Relaxed structures: C34H24S2

In C34H24S2, every S atom was replaced by O, Se or Te. Each began in the structure of C34H24S2, and the atoms and the lattice relaxed within its symmetry.

C34H24S2 (C2/c), relaxed in r2SCAN+D3(BJ) (our DFT code) (doubtful: two programs disagree under rVV10):
{"group": "C2/c", "cell": {"a": 27.547, "b": 5.42, "c": 17.598, "beta": 117.4}, "sites": [["C", "8f", 0.008, 0.4063, 0.0312], ["C", "8f", 0.0219, 0.0515, 0.4102], ["C", "8f", 0.0298, 0.223, 0.4708], ["C", "8f", 0.0528, 0.3325, 0.8658], ["C", "8f", 0.0633, 0.3862, 0.097], ["C", "8f", 0.0647, 0.1209, 0.917], ["C", "8f", 0.0826, 0.2317, 0.1653], ["C", "8f", 0.0939, 0.4916, 0.872], ["C", "8f", 0.1197, 0.0758, 0.9748], ["C", "8f", 0.14, 0.2288, 0.2316], ["C", "8f", 0.1482, 0.4452, 0.93], ["C", "8f", 0.1598, 0.04, 0.2929], ["C", "8f", 0.1605, 0.2362, 0.9816], ["C", "8f", 0.1765, 0.4185, 0.2379], ["C", "8f", 0.2134, 0.0403, 0.3569], ["C", "8f", 0.2303, 0.4169, 0.3016], ["C", "8f", 0.2491, 0.2274, 0.3618], ["H", "8f", 0.0107, 0.377, 0.8221], ["H", "8f", 0.0688, 0.2134, 0.5275], ["H", "8f", 0.0833, 0.3452, 0.3321], ["H", "8f", 0.0937, 0.4992, 0.0912], ["H", "8f", 0.1307, 0.0898, 0.5133], ["H", "8f", 0.1333, 0.11, 0.7911], ["H", "8f", 0.1629, 0.4272, 0.6941], ["H", "8f", 0.1801, 0.4307, 0.4339], ["H", "8f", 0.2024, 0.1932, 0.0266], ["H", "8f", 0.2091, 0.2749, 0.588], ["H", "8f", 0.2269, 0.1082, 0.9031], ["H", "8f", 0.2427, 0.0656, 0.1957], ["S", "8f", 0.04, 0.0252, 0.1837]]}

C34H24S2 (C2/c), relaxed in rVV10 (our DFT code) (doubtful: two programs disagree under rVV10):
{"group": "C2/c", "cell": {"a": 27.532, "b": 5.45, "c": 17.599, "beta": 117.21}, "sites": [["C", "8f", 0.0081, 0.4059, 0.0314], ["C", "8f", 0.0219, 0.05, 0.4098], ["C", "8f", 0.0299, 0.2229, 0.4704], ["C", "8f", 0.053, 0.3339, 0.8648], ["C", "8f", 0.0637, 0.386, 0.0971], ["C", "8f", 0.0649, 0.1225, 0.9164], ["C", "8f", 0.0834, 0.2304, 0.1655], ["C", "8f", 0.0943, 0.4939, 0.871], ["C", "8f", 0.1202, 0.0785, 0.9746], ["C", "8f", 0.141, 0.2279, 0.2317], ["C", "8f", 0.1487, 0.4486, 0.9293], ["C", "8f", 0.161, 0.0387, 0.2932], ["C", "8f", 0.1612, 0.2397, 0.9814], ["C", "8f", 0.1775, 0.4191, 0.2383], ["C", "8f", 0.2148, 0.0408, 0.3578], ["C", "8f", 0.2314, 0.4191, 0.3024], ["C", "8f", 0.2496, 0.2702, 0.637], ["H", "8f", 0.0107, 0.3779, 0.8207], ["H", "8f", 0.0693, 0.2151, 0.5271], ["H", "8f", 0.0835, 0.3431, 0.3307], ["H", "8f", 0.0941, 0.4992, 0.5912], ["H", "8f", 0.1314, 0.0867, 0.5136], ["H", "8f", 0.1346, 0.1131, 0.7911], ["H", "8f", 0.1637, 0.4267, 0.6941], ["H", "8f", 0.1808, 0.4267, 0.4334], ["H", "8f", 0.2033, 0.1974, 0.0267], ["H", "8f", 0.2076, 0.2711, 0.5864], ["H", "8f", 0.2285, 0.1078, 0.9042], ["H", "8f", 0.2416, 0.0691, 0.1947], ["S", "8f", 0.0406, 0.0219, 0.1844]]}

C34H24S2 (C2/c), relaxed in SCAN+rVV10 (VASP):
{"group": "C2/c", "cell": {"a": 27.36, "b": 5.395, "c": 17.468, "beta": 117.13}, "sites": [["C", "8f", 0.008, 0.4053, 0.0311], ["C", "8f", 0.0221, 0.048, 0.4105], ["C", "8f", 0.0301, 0.2209, 0.4713], ["C", "8f", 0.0534, 0.3382, 0.8664], ["C", "8f", 0.0635, 0.3837, 0.0967], ["C", "8f", 0.0652, 0.125, 0.9174], ["C", "8f", 0.0826, 0.2279, 0.1651], ["C", "8f", 0.0949, 0.4977, 0.8729], ["C", "8f", 0.1203, 0.0782, 0.9751], ["C", "8f", 0.1401, 0.2246, 0.2316], ["C", "8f", 0.1493, 0.4498, 0.9308], ["C", "8f", 0.1596, 0.0344, 0.2929], ["C", "8f", 0.1615, 0.239, 0.9822], ["C", "8f", 0.1769, 0.4153, 0.2384], ["C", "8f", 0.2133, 0.0341, 0.3573], ["C", "8f", 0.2307, 0.4129, 0.3024], ["C", "8f", 0.2493, 0.2218, 0.3626], ["H", "8f", 0.0112, 0.3841, 0.8227], ["H", "8f", 0.0691, 0.2113, 0.5284], ["H", "8f", 0.0844, 0.3373, 0.3332], ["H", "8f", 0.0942, 0.4967, 0.0907], ["H", "8f", 0.1312, 0.0894, 0.5134], ["H", "8f", 0.1328, 0.1167, 0.7909], ["H", "8f", 0.1633, 0.429, 0.6945], ["H", "8f", 0.1816, 0.4257, 0.4348], ["H", "8f", 0.2036, 0.1941, 0.0271], ["H", "8f", 0.2087, 0.2813, 0.5869], ["H", "8f", 0.2266, 0.1157, 0.9036], ["H", "8f", 0.2419, 0.0625, 0.1946], ["S", "8f", 0.0396, 0.0216, 0.1835]]}

C34H24S2 (C2/c), relaxed in r2SCAN+D4 (our DFT code):
{"group": "C2/c", "cell": {"a": 27.682, "b": 5.429, "c": 17.702, "beta": 117.65}, "sites": [["C", "8f", 0.008, 0.4066, 0.5312], ["C", "8f", 0.0219, 0.0536, 0.9105], ["C", "8f", 0.0298, 0.224, 0.971], ["C", "8f", 0.0525, 0.3295, 0.3661], ["C", "8f", 0.0631, 0.3863, 0.5969], ["C", "8f", 0.0645, 0.1185, 0.4172], ["C", "8f", 0.0823, 0.2328, 0.6652], ["C", "8f", 0.0934, 0.4883, 0.3722], ["C", "8f", 0.1194, 0.0735, 0.4747], ["C", "8f", 0.1396, 0.2291, 0.7313], ["C", "8f", 0.1476, 0.442, 0.4298], ["C", "8f", 0.1592, 0.0404, 0.7924], ["C", "8f", 0.1601, 0.2336, 0.4814], ["C", "8f", 0.1761, 0.4179, 0.7378], ["C", "8f", 0.2128, 0.0398, 0.8562], ["C", "8f", 0.2297, 0.4154, 0.8012], ["C", "8f", 0.2485, 0.226, 0.8611], ["H", "8f", 0.0105, 0.3739, 0.3225], ["H", "8f", 0.0687, 0.2141, 0.0277], ["H", "8f", 0.0827, 0.349, 0.8323], ["H", "8f", 0.0934, 0.4981, 0.5911], ["H", "8f", 0.1305, 0.0919, 0.013], ["H", "8f", 0.1328, 0.109, 0.2904], ["H", "8f", 0.1625, 0.428, 0.1941], ["H", "8f", 0.1794, 0.4341, 0.9337], ["H", "8f", 0.202, 0.1908, 0.5261], ["H", "8f", 0.2097, 0.2769, 0.089], ["H", "8f", 0.2263, 0.1087, 0.4021], ["H", "8f", 0.2433, 0.0635, 0.696], ["S", "8f", 0.0397, 0.0282, 0.6835]]}

C34H24S2 (C2/c), relaxed in HSE06+D3(BJ) (our DFT code):
{"group": "C2/c", "cell": {"a": 27.641, "b": 5.419, "c": 17.735, "beta": 117.75}, "sites": [["C", "8f", 0.0079, 0.4072, 0.0308], ["C", "8f", 0.0219, 0.0559, 0.4105], ["C", "8f", 0.0299, 0.2239, 0.4713], ["C", "8f", 0.0522, 0.3265, 0.8657], ["C", "8f", 0.0632, 0.386, 0.0966], ["C", "8f", 0.0646, 0.1171, 0.9172], ["C", "8f", 0.0821, 0.2342, 0.1647], ["C", "8f", 0.0929, 0.4863, 0.8715], ["C", "8f", 0.1194, 0.0743, 0.9749], ["C", "8f", 0.1395, 0.2301, 0.2309], ["C", "8f", 0.147, 0.4423, 0.9295], ["C", "8f", 0.1589, 0.0418, 0.2917], ["C", "8f", 0.1599, 0.2354, 0.9814], ["C", "8f", 0.176, 0.4179, 0.2374], ["C", "8f", 0.2125, 0.0413, 0.3557], ["C", "8f", 0.2296, 0.4156, 0.3009], ["C", "8f", 0.2482, 0.227, 0.3608], ["H", "8f", 0.0101, 0.3689, 0.8218], ["H", "8f", 0.0688, 0.2127, 0.5282], ["H", "8f", 0.0819, 0.3521, 0.3312], ["H", "8f", 0.0937, 0.4965, 0.0906], ["H", "8f", 0.1307, 0.0901, 0.5138], ["H", "8f", 0.1323, 0.1074, 0.7896], ["H", "8f", 0.1625, 0.4283, 0.6936], ["H", "8f", 0.1787, 0.4328, 0.4332], ["H", "8f", 0.2019, 0.1948, 0.0266], ["H", "8f", 0.21, 0.2757, 0.589], ["H", "8f", 0.2258, 0.107, 0.9017], ["H", "8f", 0.2432, 0.0632, 0.1963], ["S", "8f", 0.0395, 0.0325, 0.1835]]}

C34H24S2 (C2/c), relaxed in LDA (CP2K):
{"group": "C2/c", "cell": {"a": 26.988, "b": 5.324, "c": 17.132, "beta": 116.81}, "sites": [["C", "8f", 0.0083, 0.4041, 0.0317], ["C", "8f", 0.0209, 0.0385, 0.4089], ["C", "8f", 0.0297, 0.2187, 0.4694], ["C", "8f", 0.0521, 0.3511, 0.8635], ["C", "8f", 0.064, 0.3855, 0.098], ["C", "8f", 0.0642, 0.1349, 0.915], ["C", "8f", 0.0843, 0.2223, 0.1661], ["C", "8f", 0.0937, 0.4876, 0.3688], ["C", "8f", 0.1199, 0.0875, 0.9723], ["C", "8f", 0.142, 0.222, 0.2328], ["C", "8f", 0.1487, 0.4633, 0.9263], ["C", "8f", 0.1613, 0.25, 0.9784], ["C", "8f", 0.1619, 0.0329, 0.2961], ["C", "8f", 0.179, 0.4137, 0.2381], ["C", "8f", 0.2161, 0.0357, 0.3612], ["C", "8f", 0.2333, 0.415, 0.3028], ["C", "8f", 0.2477, 0.2745, 0.6347], ["H", "8f", 0.0088, 0.3973, 0.8199], ["H", "8f", 0.0705, 0.2144, 0.5259], ["H", "8f", 0.0828, 0.3188, 0.3283], ["H", "8f", 0.0946, 0.4895, 0.5937], ["H", "8f", 0.1311, 0.0843, 0.5111], ["H", "8f", 0.1348, 0.1209, 0.7954], ["H", "8f", 0.1653, 0.4308, 0.6916], ["H", "8f", 0.1814, 0.4099, 0.429], ["H", "8f", 0.2042, 0.2043, 0.024], ["H", "8f", 0.2051, 0.2753, 0.5826], ["H", "8f", 0.2297, 0.1146, 0.9096], ["H", "8f", 0.2391, 0.0673, 0.1958], ["S", "8f", 0.0425, 0.0011, 0.1838]]}

C34H24O2 (C2/c), relaxed in r2SCAN+D3(BJ) (our DFT code):
{"group": "C2/c", "cell": {"a": 24.5, "b": 5.21, "c": 20.579, "beta": 120.79}, "sites": [["C", "8f", 0.0074, 0.415, 0.0296], ["C", "8f", 0.0213, 0.0652, 0.4147], ["C", "8f", 0.0358, 0.2234, 0.4734], ["C", "8f", 0.0371, 0.2995, 0.8488], ["C", "8f", 0.0617, 0.1319, 0.9108], ["C", "8f", 0.0679, 0.4139, 0.0986], ["C", "8f", 0.0749, 0.4885, 0.8442], ["C", "8f", 0.0811, 0.2512, 0.1561], ["C", "8f", 0.1256, 0.1588, 0.9676], ["C", "8f", 0.1381, 0.4862, 0.4009], ["C", "8f", 0.141, 0.2295, 0.2278], ["C", "8f", 0.1524, 0.02, 0.2758], ["C", "8f", 0.163, 0.3472, 0.9624], ["C", "8f", 0.189, 0.4143, 0.2501], ["C", "8f", 0.2102, 0.0055, 0.8427], ["C", "8f", 0.2424, 0.3228, 0.6362], ["C", "8f", 0.2465, 0.3883, 0.3171], ["H", "8f", 0.012, 0.2817, 0.6955], ["H", "8f", 0.0549, 0.3812, 0.2964], ["H", "8f", 0.0816, 0.1985, 0.524], ["H", "8f", 0.1053, 0.4583, 0.6061], ["H", "8f", 0.1161, 0.1244, 0.7606], ["H", "8f", 0.1466, 0.0303, 0.0157], ["H", "8f", 0.1675, 0.3389, 0.3972], ["H", "8f", 0.1814, 0.4181, 0.7156], ["H", "8f", 0.1975, 0.345, 0.5837], ["H", "8f", 0.2124, 0.3635, 0.0063], ["H", "8f", 0.2175, 0.0349, 0.1673], ["H", "8f", 0.2175, 0.171, 0.8779], ["O", "8f", 0.0367, 0.0793, 0.1512]]}

C34H24O2 (C2/c), relaxed in rVV10 (our DFT code):
{"group": "C2/c", "cell": {"a": 24.399, "b": 5.236, "c": 20.657, "beta": 120.76}, "sites": [["C", "8f", 0.0077, 0.4144, 0.5297], ["C", "8f", 0.0212, 0.0623, 0.9148], ["C", "8f", 0.0358, 0.2218, 0.9735], ["C", "8f", 0.0369, 0.3032, 0.3485], ["C", "8f", 0.0618, 0.1355, 0.4108], ["C", "8f", 0.0688, 0.4139, 0.5987], ["C", "8f", 0.075, 0.4933, 0.344], ["C", "8f", 0.0825, 0.2509, 0.6565], ["C", "8f", 0.1264, 0.1631, 0.4678], ["C", "8f", 0.1387, 0.4806, 0.9009], ["C", "8f", 0.1428, 0.231, 0.7286], ["C", "8f", 0.1542, 0.0217, 0.777], ["C", "8f", 0.164, 0.3525, 0.4625], ["C", "8f", 0.1908, 0.4184, 0.7514], ["C", "8f", 0.2122, 0.0007, 0.3447], ["C", "8f", 0.2404, 0.3152, 0.1336], ["C", "8f", 0.2484, 0.3954, 0.8193], ["H", "8f", 0.0126, 0.2848, 0.196], ["H", "8f", 0.0548, 0.3762, 0.796], ["H", "8f", 0.0821, 0.1978, 0.0242], ["H", "8f", 0.1063, 0.4565, 0.106], ["H", "8f", 0.118, 0.1246, 0.2614], ["H", "8f", 0.1476, 0.0344, 0.516], ["H", "8f", 0.1683, 0.3323, 0.8974], ["H", "8f", 0.183, 0.4143, 0.2166], ["H", "8f", 0.1955, 0.3346, 0.0803], ["H", "8f", 0.2139, 0.3692, 0.5065], ["H", "8f", 0.2156, 0.0441, 0.6646], ["H", "8f", 0.2196, 0.1659, 0.3802], ["O", "8f", 0.0377, 0.0764, 0.6516]]}

C34H24O2 (C2/c), relaxed in r2SCAN+D4 (our DFT code):
{"group": "C2/c", "cell": {"a": 24.662, "b": 5.223, "c": 20.635, "beta": 120.81}, "sites": [["C", "8f", 0.0074, 0.4152, 0.0295], ["C", "8f", 0.0212, 0.0668, 0.4149], ["C", "8f", 0.0357, 0.2248, 0.4734], ["C", "8f", 0.0372, 0.2966, 0.8492], ["C", "8f", 0.0615, 0.1293, 0.911], ["C", "8f", 0.0674, 0.4137, 0.0983], ["C", "8f", 0.0748, 0.4848, 0.8447], ["C", "8f", 0.0805, 0.2512, 0.1556], ["C", "8f", 0.125, 0.1556, 0.9677], ["C", "8f", 0.1376, 0.4904, 0.4013], ["C", "8f", 0.1402, 0.2294, 0.227], ["C", "8f", 0.1515, 0.021, 0.2751], ["C", "8f", 0.1623, 0.3432, 0.9626], ["C", "8f", 0.188, 0.4131, 0.249], ["C", "8f", 0.209, 0.0045, 0.8417], ["C", "8f", 0.2438, 0.323, 0.6375], ["C", "8f", 0.2452, 0.387, 0.3157], ["H", "8f", 0.0116, 0.2794, 0.6951], ["H", "8f", 0.0551, 0.3852, 0.297], ["H", "8f", 0.0813, 0.2007, 0.5238], ["H", "8f", 0.1047, 0.4592, 0.6057], ["H", "8f", 0.1154, 0.1227, 0.7601], ["H", "8f", 0.1458, 0.0273, 0.0156], ["H", "8f", 0.1669, 0.3437, 0.3977], ["H", "8f", 0.1805, 0.42, 0.7145], ["H", "8f", 0.199, 0.3453, 0.5852], ["H", "8f", 0.2114, 0.3589, 0.0065], ["H", "8f", 0.2163, 0.1692, 0.877], ["H", "8f", 0.2189, 0.0327, 0.169], ["O", "8f", 0.0365, 0.0801, 0.1508]]}

C34H24O2 (C2/c), relaxed in HSE06+D3(BJ) (our DFT code):
{"group": "C2/c", "cell": {"a": 24.568, "b": 5.237, "c": 20.613, "beta": 120.81}, "sites": [["C", "8f", 0.0073, 0.4158, 0.5292], ["C", "8f", 0.0213, 0.0689, 0.9152], ["C", "8f", 0.0359, 0.2255, 0.9736], ["C", "8f", 0.0374, 0.2934, 0.3498], ["C", "8f", 0.0617, 0.1271, 0.4114], ["C", "8f", 0.0676, 0.4127, 0.5981], ["C", "8f", 0.0749, 0.4813, 0.3452], ["C", "8f", 0.0803, 0.251, 0.655], ["C", "8f", 0.1253, 0.1538, 0.4679], ["C", "8f", 0.1377, 0.4932, 0.9017], ["C", "8f", 0.1402, 0.2297, 0.7266], ["C", "8f", 0.1513, 0.0227, 0.7746], ["C", "8f", 0.1625, 0.3412, 0.4629], ["C", "8f", 0.188, 0.4127, 0.7489], ["C", "8f", 0.2087, 0.0023, 0.3415], ["C", "8f", 0.2441, 0.3213, 0.1375], ["C", "8f", 0.245, 0.3874, 0.8158], ["H", "8f", 0.0115, 0.2756, 0.1945], ["H", "8f", 0.055, 0.3892, 0.7976], ["H", "8f", 0.0817, 0.2019, 0.0239], ["H", "8f", 0.105, 0.4606, 0.1058], ["H", "8f", 0.1151, 0.1208, 0.2593], ["H", "8f", 0.1463, 0.026, 0.5159], ["H", "8f", 0.1669, 0.3462, 0.8981], ["H", "8f", 0.1805, 0.421, 0.2144], ["H", "8f", 0.1995, 0.343, 0.0849], ["H", "8f", 0.2118, 0.3574, 0.5068], ["H", "8f", 0.2158, 0.1664, 0.3768], ["H", "8f", 0.219, 0.0329, 0.6687], ["O", "8f", 0.0363, 0.0817, 0.65]]}

C34H24Se2 (C2/c), relaxed in r2SCAN+D3(BJ) (our DFT code):
{"group": "C2/c", "cell": {"a": 28.204, "b": 5.417, "c": 17.419, "beta": 117.65}, "sites": [["C", "8f", 0.008, 0.4042, 0.0313], ["C", "8f", 0.0239, 0.0457, 0.4131], ["C", "8f", 0.0298, 0.2229, 0.4717], ["C", "8f", 0.0572, 0.3365, 0.8727], ["C", "8f", 0.0626, 0.3826, 0.0964], ["C", "8f", 0.0671, 0.1208, 0.9223], ["C", "8f", 0.0841, 0.23, 0.166], ["C", "8f", 0.0986, 0.489, 0.88], ["C", "8f", 0.1207, 0.0661, 0.9802], ["C", "8f", 0.1406, 0.2331, 0.2311], ["C", "8f", 0.1513, 0.432, 0.9377], ["C", "8f", 0.1618, 0.0481, 0.2946], ["C", "8f", 0.1619, 0.2198, 0.9882], ["C", "8f", 0.1752, 0.4258, 0.2352], ["C", "8f", 0.2146, 0.0547, 0.3585], ["C", "8f", 0.2281, 0.4306, 0.2986], ["C", "8f", 0.2482, 0.2449, 0.3609], ["H", "8f", 0.0164, 0.3901, 0.829], ["H", "8f", 0.068, 0.2201, 0.5294], ["H", "8f", 0.0894, 0.3454, 0.341], ["H", "8f", 0.0914, 0.4975, 0.0887], ["H", "8f", 0.1302, 0.1023, 0.5178], ["H", "8f", 0.1371, 0.105, 0.7947], ["H", "8f", 0.1605, 0.4227, 0.6895], ["H", "8f", 0.1835, 0.4495, 0.4423], ["H", "8f", 0.2027, 0.1694, 0.0331], ["H", "8f", 0.2105, 0.2523, 0.5893], ["H", "8f", 0.2292, 0.0909, 0.9064], ["H", "8f", 0.2464, 0.0815, 0.2004], ["Se", "8f", 0.0413, 0.0023, 0.1898]]}

C34H24Se2 (C2/c), relaxed in rVV10 (our DFT code):
{"group": "C2/c", "cell": {"a": 28.277, "b": 5.415, "c": 17.47, "beta": 117.55}, "sites": [["C", "8f", 0.0081, 0.4036, 0.0315], ["C", "8f", 0.0242, 0.0424, 0.413], ["C", "8f", 0.0298, 0.2216, 0.4713], ["C", "8f", 0.0578, 0.3402, 0.8716], ["C", "8f", 0.0628, 0.3826, 0.0968], ["C", "8f", 0.0676, 0.1247, 0.9222], ["C", "8f", 0.0847, 0.2285, 0.1663], ["C", "8f", 0.0993, 0.4938, 0.879], ["C", "8f", 0.1212, 0.072, 0.9812], ["C", "8f", 0.1413, 0.2318, 0.2313], ["C", "8f", 0.1522, 0.4384, 0.9377], ["C", "8f", 0.1625, 0.0465, 0.2954], ["C", "8f", 0.1626, 0.2267, 0.9892], ["C", "8f", 0.176, 0.4253, 0.2351], ["C", "8f", 0.2154, 0.0544, 0.3598], ["C", "8f", 0.229, 0.4312, 0.2989], ["C", "8f", 0.2491, 0.2458, 0.362], ["H", "8f", 0.0169, 0.3932, 0.8271], ["H", "8f", 0.0683, 0.2207, 0.5289], ["H", "8f", 0.0901, 0.3408, 0.3391], ["H", "8f", 0.0915, 0.4995, 0.5892], ["H", "8f", 0.1308, 0.0956, 0.52], ["H", "8f", 0.1378, 0.108, 0.7956], ["H", "8f", 0.1614, 0.4235, 0.6888], ["H", "8f", 0.1845, 0.4421, 0.4425], ["H", "8f", 0.2034, 0.1778, 0.035], ["H", "8f", 0.2096, 0.2505, 0.5878], ["H", "8f", 0.2299, 0.0912, 0.9082], ["H", "8f", 0.2454, 0.0827, 0.2004], ["Se", "8f", 0.0417, 0.0038, 0.6907]]}

C34H24Se2 (C2/c), relaxed in r2SCAN+D4 (our DFT code):
{"group": "C2/c", "cell": {"a": 28.314, "b": 5.43, "c": 17.507, "beta": 117.83}, "sites": [["C", "8f", 0.0079, 0.4046, 0.5312], ["C", "8f", 0.024, 0.0479, 0.9135], ["C", "8f", 0.0298, 0.2239, 0.9719], ["C", "8f", 0.057, 0.3335, 0.3731], ["C", "8f", 0.0624, 0.383, 0.5964], ["C", "8f", 0.067, 0.1184, 0.4226], ["C", "8f", 0.0837, 0.2313, 0.6659], ["C", "8f", 0.0982, 0.4857, 0.3803], ["C", "8f", 0.1205, 0.0639, 0.4802], ["C", "8f", 0.1402, 0.2335, 0.7309], ["C", "8f", 0.1509, 0.4291, 0.4378], ["C", "8f", 0.1613, 0.0486, 0.7941], ["C", "8f", 0.1616, 0.2174, 0.4881], ["C", "8f", 0.1748, 0.4249, 0.7351], ["C", "8f", 0.214, 0.0541, 0.8577], ["C", "8f", 0.2277, 0.4287, 0.7983], ["C", "8f", 0.2477, 0.2431, 0.8603], ["H", "8f", 0.0162, 0.3867, 0.3295], ["H", "8f", 0.0679, 0.2205, 0.0297], ["H", "8f", 0.0889, 0.3492, 0.8413], ["H", "8f", 0.0912, 0.497, 0.5887], ["H", "8f", 0.1301, 0.1042, 0.0176], ["H", "8f", 0.1365, 0.1037, 0.2941], ["H", "8f", 0.1602, 0.4238, 0.1896], ["H", "8f", 0.1829, 0.4525, 0.9423], ["H", "8f", 0.2023, 0.1675, 0.5327], ["H", "8f", 0.2111, 0.2549, 0.0901], ["H", "8f", 0.2285, 0.0916, 0.4054], ["H", "8f", 0.2468, 0.0786, 0.7007], ["Se", "8f", 0.0409, 0.0057, 0.6895]]}

C34H24Se2 (C2/c), relaxed in HSE06+D3(BJ) (our DFT code):
{"group": "C2/c", "cell": {"a": 28.335, "b": 5.414, "c": 17.539, "beta": 118.03}, "sites": [["C", "8f", 0.0079, 0.4051, 0.0309], ["C", "8f", 0.0237, 0.05, 0.4132], ["C", "8f", 0.0297, 0.2233, 0.4722], ["C", "8f", 0.0562, 0.3313, 0.8723], ["C", "8f", 0.0625, 0.3832, 0.0963], ["C", "8f", 0.0667, 0.1172, 0.922], ["C", "8f", 0.0835, 0.233, 0.1657], ["C", "8f", 0.0971, 0.4842, 0.8789], ["C", "8f", 0.1201, 0.0638, 0.9794], ["C", "8f", 0.1401, 0.2348, 0.2307], ["C", "8f", 0.1498, 0.4289, 0.9362], ["C", "8f", 0.1609, 0.2181, 0.9869], ["C", "8f", 0.1611, 0.0496, 0.2935], ["C", "8f", 0.1747, 0.4257, 0.2349], ["C", "8f", 0.2138, 0.0545, 0.3572], ["C", "8f", 0.2275, 0.429, 0.298], ["C", "8f", 0.2475, 0.2433, 0.3598], ["H", "8f", 0.0153, 0.3833, 0.8287], ["H", "8f", 0.0678, 0.2181, 0.5302], ["H", "8f", 0.0874, 0.3513, 0.3394], ["H", "8f", 0.0914, 0.496, 0.0883], ["H", "8f", 0.13, 0.104, 0.5172], ["H", "8f", 0.1362, 0.1028, 0.7932], ["H", "8f", 0.1601, 0.4227, 0.6895], ["H", "8f", 0.1816, 0.4518, 0.4404], ["H", "8f", 0.2017, 0.1696, 0.0316], ["H", "8f", 0.2112, 0.2551, 0.5905], ["H", "8f", 0.2283, 0.0917, 0.9047], ["H", "8f", 0.2469, 0.0787, 0.201], ["Se", "8f", 0.0409, 0.0102, 0.1899]]}

C34H24Te2 (C2/c), relaxed in r2SCAN+D3(BJ) (our DFT code) (doubtful: two programs disagree under rVV10):
{"group": "C2/c", "cell": {"a": 29.133, "b": 5.377, "c": 17.676, "beta": 118.36}, "sites": [["C", "8f", 0.0078, 0.4011, 0.0307], ["C", "8f", 0.0269, 0.0387, 0.4187], ["C", "8f", 0.0301, 0.2213, 0.4739], ["C", "8f", 0.0617, 0.3768, 0.0944], ["C", "8f", 0.0634, 0.342, 0.885], ["C", "8f", 0.071, 0.1205, 0.9315], ["C", "8f", 0.085, 0.2263, 0.1643], ["C", "8f", 0.1049, 0.4858, 0.8926], ["C", "8f", 0.1228, 0.0532, 0.988], ["C", "8f", 0.1407, 0.2361, 0.2272], ["C", "8f", 0.1558, 0.4146, 0.9482], ["C", "8f", 0.1632, 0.0525, 0.291], ["C", "8f", 0.1643, 0.1981, 0.9963], ["C", "8f", 0.1732, 0.4333, 0.2299], ["C", "8f", 0.215, 0.0631, 0.3536], ["C", "8f", 0.2251, 0.4431, 0.2923], ["C", "8f", 0.2464, 0.2578, 0.3545], ["H", "8f", 0.0242, 0.4073, 0.8426], ["H", "8f", 0.0671, 0.2256, 0.5322], ["H", "8f", 0.0888, 0.4922, 0.0846], ["H", "8f", 0.0972, 0.3453, 0.3552], ["H", "8f", 0.1306, 0.1189, 0.5237], ["H", "8f", 0.1404, 0.1057, 0.7921], ["H", "8f", 0.1576, 0.4159, 0.684], ["H", "8f", 0.1883, 0.4743, 0.4533], ["H", "8f", 0.2037, 0.1385, 0.0396], ["H", "8f", 0.2129, 0.2367, 0.5973], ["H", "8f", 0.2305, 0.083, 0.9013], ["H", "8f", 0.249, 0.4027, 0.7923], ["Te", "8f", 0.0419, 0.026, 0.6951]]}

C34H24Te2 (C2/c), relaxed in rVV10 (our DFT code) (doubtful: two programs disagree under rVV10):
{"group": "C2/c", "cell": {"a": 29.201, "b": 5.376, "c": 17.755, "beta": 118.45}, "sites": [["C", "8f", 0.0079, 0.4007, 0.531], ["C", "8f", 0.027, 0.0358, 0.9182], ["C", "8f", 0.03, 0.2201, 0.9733], ["C", "8f", 0.0621, 0.3774, 0.595], ["C", "8f", 0.0635, 0.3457, 0.3834], ["C", "8f", 0.0711, 0.1237, 0.4306], ["C", "8f", 0.086, 0.2258, 0.6649], ["C", "8f", 0.1051, 0.4893, 0.3904], ["C", "8f", 0.1232, 0.0564, 0.4873], ["C", "8f", 0.1418, 0.2361, 0.7279], ["C", "8f", 0.1563, 0.4176, 0.4461], ["C", "8f", 0.1645, 0.0521, 0.7923], ["C", "8f", 0.1649, 0.2011, 0.495], ["C", "8f", 0.1746, 0.4338, 0.7304], ["C", "8f", 0.2164, 0.0636, 0.8554], ["C", "8f", 0.2268, 0.4442, 0.7932], ["C", "8f", 0.2481, 0.2591, 0.8561], ["H", "8f", 0.024, 0.4118, 0.341], ["H", "8f", 0.0674, 0.2256, 0.0316], ["H", "8f", 0.0892, 0.4954, 0.5853], ["H", "8f", 0.0973, 0.3416, 0.8523], ["H", "8f", 0.1312, 0.1158, 0.0238], ["H", "8f", 0.1417, 0.1074, 0.2934], ["H", "8f", 0.159, 0.4155, 0.1839], ["H", "8f", 0.1889, 0.4714, 0.9507], ["H", "8f", 0.2045, 0.141, 0.5384], ["H", "8f", 0.2111, 0.2351, 0.0953], ["H", "8f", 0.232, 0.0827, 0.4036], ["H", "8f", 0.2492, 0.099, 0.707], ["Te", "8f", 0.0428, 0.0308, 0.1965]]}

C34H24Te2 (C2/c), relaxed in SCAN+rVV10 (VASP):
{"group": "C2/c", "cell": {"a": 29.121, "b": 5.359, "c": 17.575, "beta": 118.36}, "sites": [["C", "8f", 0.0078, 0.4005, 0.0306], ["C", "8f", 0.0268, 0.0368, 0.4188], ["C", "8f", 0.03, 0.2202, 0.4742], ["C", "8f", 0.0617, 0.3753, 0.0943], ["C", "8f", 0.0633, 0.345, 0.8853], ["C", "8f", 0.0708, 0.1222, 0.9317], ["C", "8f", 0.0851, 0.2242, 0.1643], ["C", "8f", 0.1049, 0.4881, 0.8926], ["C", "8f", 0.1227, 0.0527, 0.9878], ["C", "8f", 0.1407, 0.2343, 0.2274], ["C", "8f", 0.1558, 0.4149, 0.9479], ["C", "8f", 0.1632, 0.0502, 0.2915], ["C", "8f", 0.1642, 0.1971, 0.9959], ["C", "8f", 0.1731, 0.4323, 0.2301], ["C", "8f", 0.215, 0.0604, 0.3542], ["C", "8f", 0.2251, 0.4416, 0.2925], ["C", "8f", 0.2465, 0.2553, 0.3549], ["H", "8f", 0.024, 0.4117, 0.843], ["H", "8f", 0.0671, 0.2242, 0.533], ["H", "8f", 0.0888, 0.4907, 0.084], ["H", "8f", 0.0972, 0.3418, 0.3551], ["H", "8f", 0.1305, 0.1211, 0.5234], ["H", "8f", 0.1403, 0.1088, 0.7927], ["H", "8f", 0.1575, 0.4158, 0.684], ["H", "8f", 0.1883, 0.4742, 0.4527], ["H", "8f", 0.2037, 0.1358, 0.039], ["H", "8f", 0.2127, 0.2396, 0.5967], ["H", "8f", 0.2306, 0.0866, 0.9023], ["H", "8f", 0.2491, 0.4035, 0.7925], ["Te", "8f", 0.0421, 0.0294, 0.6958]]}
